Relaxed structures: KYS2

In KYS2, every K atom was replaced by Na, Rb, Ag or Tl. Each began in the structure of KYS2, and the atoms and the lattice relaxed within its symmetry.

KYS2 (R-3m), relaxed in RPBE (VASP):
{"group": "R-3m", "cell": {"a": 4.101, "c": 22.5}, "sites": [["K", "3b", 0, 0, 0.5], ["S", "6c", 0, 0, 0.2672], ["Y", "3a", 0, 0, 0]]}

NaYS2 (R-3m), relaxed in PBE (GPAW):
{"group": "R-3m", "cell": {"a": 3.98, "c": 20.028}, "sites": [["Na", "3b", 0, 0, 0.5], ["S", "6c", 0, 0, 0.2579], ["Y", "3a", 0, 0, 0]]}

NaYS2 (R-3m), relaxed in RPBE (VASP):
{"group": "R-3m", "cell": {"a": 4.025, "c": 20.405}, "sites": [["Na", "3b", 0, 0, 0.5], ["S", "6c", 0, 0, 0.2589], ["Y", "3a", 0, 0, 0]]}

RbYS2 (R-3m), relaxed in PBE (GPAW):
{"group": "R-3m", "cell": {"a": 4.077, "c": 23.028}, "sites": [["Rb", "3b", 0, 0, 0.5], ["S", "6c", 0, 0, 0.2695], ["Y", "3a", 0, 0, 0]]}

RbYS2 (R-3m), relaxed in RPBE (VASP):
{"group": "R-3m", "cell": {"a": 4.132, "c": 23.427}, "sites": [["Rb", "3b", 0, 0, 0.5], ["S", "6c", 0, 0, 0.2703], ["Y", "3a", 0, 0, 0]]}

AgYS2 (R-3m), unstable to distortion according to a learned potential, relaxed in PBE (GPAW):
{"group": "R-3m", "cell": {"a": 4.02, "c": 18.485}, "sites": [["Ag", "3b", 0, 0, 0.5], ["S", "6c", 0, 0, 0.2534], ["Y", "3a", 0, 0, 0]]}

AgYS2 (R-3m), unstable to distortion according to a learned potential, relaxed in RPBE (VASP):
{"group": "R-3m", "cell": {"a": 4.054, "c": 19.02}, "sites": [["Ag", "3b", 0, 0, 0.5], ["S", "6c", 0, 0, 0.255], ["Y", "3a", 0, 0, 0]]}

TlYS2 (R-3m), relaxed in PBE (GPAW):
{"group": "R-3m", "cell": {"a": 4.029, "c": 22.53}, "sites": [["S", "6c", 0, 0, 0.2675], ["Tl", "3b", 0, 0, 0.5], ["Y", "3a", 0, 0, 0]]}

TlYS2 (R-3m), relaxed in RPBE (VASP):
{"group": "R-3m", "cell": {"a": 4.09, "c": 22.938}, "sites": [["S", "6c", 0, 0, 0.2686], ["Tl", "3b", 0, 0, 0.5], ["Y", "3a", 0, 0, 0]]}

AgYS2 (R-3m), held on the lattice of KYS2, relaxed in PBE (GPAW):
{"group": "R-3m", "cell": {"a": 4.048, "c": 22.06}, "sites": [["Ag", "3b", 0, 0, 0.5], ["S", "6c", 0, 0, 0.2623], ["Y", "3a", 0, 0, 0]]}

AgYS2 (R-3m), held on the lattice of KYS2, relaxed in RPBE (VASP):
{"group": "R-3m", "cell": {"a": 4.101, "c": 22.5}, "sites": [["Ag", "3b", 0, 0, 0.5], ["S", "6c", 0, 0, 0.2641], ["Y", "3a", 0, 0, 0]]}
